ZnZrO3 (I4/mcm)

ZnZrO3 was built from SrHfO3 (I4/mcm) by replacing Hf by Zr, then replacing Sr by Zn.

How was it computed?
The geometry is from HSE06 (VASP, 520 eV cutoff) under symmetry constraints. Single-point runs followed with PBEsol+U (Quantum ESPRESSO; U = 7.5 eV on Zn 3d with ortho-atomic projectors). Values from r2SCAN (VASP) and the machine-learned potential MACE-MPA-0 follow a separate relaxation.

Computing times, on virtual CPUs of a shared Intel Xeon server
Method | k-points | One run
HSE06 (VASP) | 3×3×3 | not given
r2SCAN (VASP) | 6×6×6 | not given
PBEsol+U (Quantum ESPRESSO) | 6×6×6 | 5.3 min on 1 CPU
mBJ (VASP) | 6×6×6 | not given
TASK (GPAW) | 6×6×6 | not given
TPSSh (VASP) | 4×4×4 | not given
MACE-MPA-0 | n/a | under 1 s on 1 CPU
One run is the wall time to compute the 10-atom cell from scratch, at fixed geometry with those k-points, plus any analysis of its bands, orbitals and charges, which differs between methods. Semilocal runs correct the energies, forces and stresses of HSE06 (VASP) for a coarse k-mesh, and a single run's time leaves them out.

A machine-learned potential finds that this structure, once disturbed, distorts and gains at least 336 meV per atom. The HSE06 k-mesh is coarse, which can put its gap about 0.05 eV off.

Where are the atoms?
The crystal is tetragonal (I4/mcm). Its primitive cell in extended XYZ format, in Å:
10
Lattice="-2.8049 2.8049 3.9337 2.8049 -2.8049 3.9337 2.8049 2.8049 -3.9337" pbc="T T T"
O 0 0 1.967
O 0 0 5.901
O 0.885 3.69 0
O 1.92 -0.885 3.934
O 1.92 0.885 0
O 0.885 1.92 3.934
Zn 0 2.805 1.967
Zn 2.805 0 1.967
Zr 0 0 0
Zr 0 0 3.934

Zr has 6 O at 1.97 to 2.11 Å; Zn has 4 O at 2.33 Å.

What does the calculation predict?
Method | Band gap (eV) | Formation energy (eV/atom) | Volume per atom (Å³) | Harmonic-mean electron mass (m_e)
HSE06 | 2.09 | −2.354 | 12.38 | n/a
r2SCAN | 1.09 | −2.469 | 12.45 | 0.280
PBEsol+U | 0.65 | n/a | n/a | n/a
MACE-MPA-0 | n/a | −2.305 | 13.02 | n/a

In HSE06 the gap is nearly direct; the valence edge is mainly O p. mBJ in the program VASP disagrees on the band gap, giving 2.88 eV.

What is known of its stability?
At 0 K, MACE-MPA-0 finds it unstable, with imaginary vibration at the zone centre (down to 283i cm⁻¹).